Orthorhombic RbCoAlF6 from first principles

The starting structure is that of CsNiAlF6 (Imma), with Ni replaced by Co, and Cs replaced by Rb.

Method
VASP relaxed the atoms and the lattice in PBE+U, with PBE PAW potentials (F, Al, Co, Rb_sv), a 520 eV cutoff, Gaussian smearing of 0.05 eV, U = 3.32 eV on Co d and 4×4×4 k-points along the computed cell's own vectors. r2SCAN was run once at that geometry, with no U, from the same starting spins. The spins are collinear and spin–orbit coupling is left out, so no moment has an orbital part. An atom's moment is the part within a sphere round it, so the atoms' moments needn't add up to the cell's. In a test, such moments on V to Ni lay typically 0.2 to 0.4 μB from measured ordered moments. In a test, a search of spin orders like the one below ended with antiparallel spins for three in four known antiferromagnets, and with parallel ones for seven in eight ferromagnets.

Computing times, on virtual CPUs of a shared Intel Xeon server
Method | k-points | Work | Runs | Total CPU time
PBE+U (VASP) | 4×4×4 | 1 cell of 18 atoms, relaxed | 5 | 2.3 h
r2SCAN (VASP) | 4×4×4 | 1 cell of 18 atoms, fixed geometry | 1 | 69 min
A total includes any relaxation, mostly from another method's geometry, and further runs for band edges, spin states, other properties or references, whose cells and meshes can differ.

The PBE+U formation energy is against the pure elements, each relaxed by the same method but with no U on Co. It includes the fitted corrections of Wang et al. (2021) that the Materials Project uses: −0.462 eV for each F and −1.638 eV for each Co. In a test on known compounds, such values lay typically 0.05 eV per atom from measured enthalpies, and over 0.18 in one case of ten. It doesn't show whether the crystal is stable against other compounds.

Structure
The crystal is orthorhombic (Imma). Its 18-atom cell in JSON:
{"lattice_angstrom": [[-3.5731, 3.6277, 5.1206], [3.5731, -3.6277, 5.1206], [3.5731, 3.6277, -5.1206]], "species": ["F", "F", "F", "F", "F", "F", "F", "F", "F", "F", "F", "F", "Al", "Al", "Co", "Co", "Rb", "Rb"], "fractional": [[0.0443, 0.7943, 0.25], [0.6645, 0.4145, 0.25], [0.0564, 0.8416, 0.6416], [0.7, 0.4148, 0.8584], [0.7, 0.8416, 0.2852], [0.0564, 0.4148, 0.2148], [0.9557, 0.2057, 0.75], [0.3355, 0.5855, 0.75], [0.9436, 0.1584, 0.3584], [0.3, 0.5852, 0.1416], [0.3, 0.1584, 0.7148], [0.9436, 0.5852, 0.7852], [0.0, 0.5, 0.0], [0.0, 0.0, 0.5], [0.5, 0.5, 0.0], [0.0, 0.5, 0.5], [0.6248, 0.8748, 0.75], [0.3752, 0.1252, 0.25]]}

Spin moments in μB, in the same order of atoms:
PBE+U: 0.00 0.00 −0.02 0.02 0.02 −0.02 0.00 0.00 −0.02 0.02 0.02 −0.02 0.00 0.00 2.80 −2.80 0.00 0.00
r2SCAN: 0.00 0.00 −0.03 0.03 0.03 −0.03 0.00 0.00 −0.03 0.03 0.03 −0.03 0.00 0.00 2.77 −2.77 0.00 0.00

Results
Net spin moment of the 18-atom cell: PBE+U gives 0.00 μB, r2SCAN gives 0.00 μB
Formation energy: PBE+U gives −3.245 eV/atom
Volume: PBE+U gives 14.75 Å³ per atom

In PBE+U the state given has antiparallel spins that cancel, and a gap at the computed k-points. Its spins started with sizes of 4 μB on Co. The crystal was first relaxed from a start with parallel spins, and one other pattern of signs was then tried at that geometry. That lay 3 meV per atom of Co below the first state, so it was relaxed in its turn and is the one given. The first had parallel spins, with a net moment of 6.00 μB for this cell. So small a difference leaves the true order open. The relaxation kept the symmetry of the atoms and their starting spins. Any distortions of under 0.02 Å were then averaged out.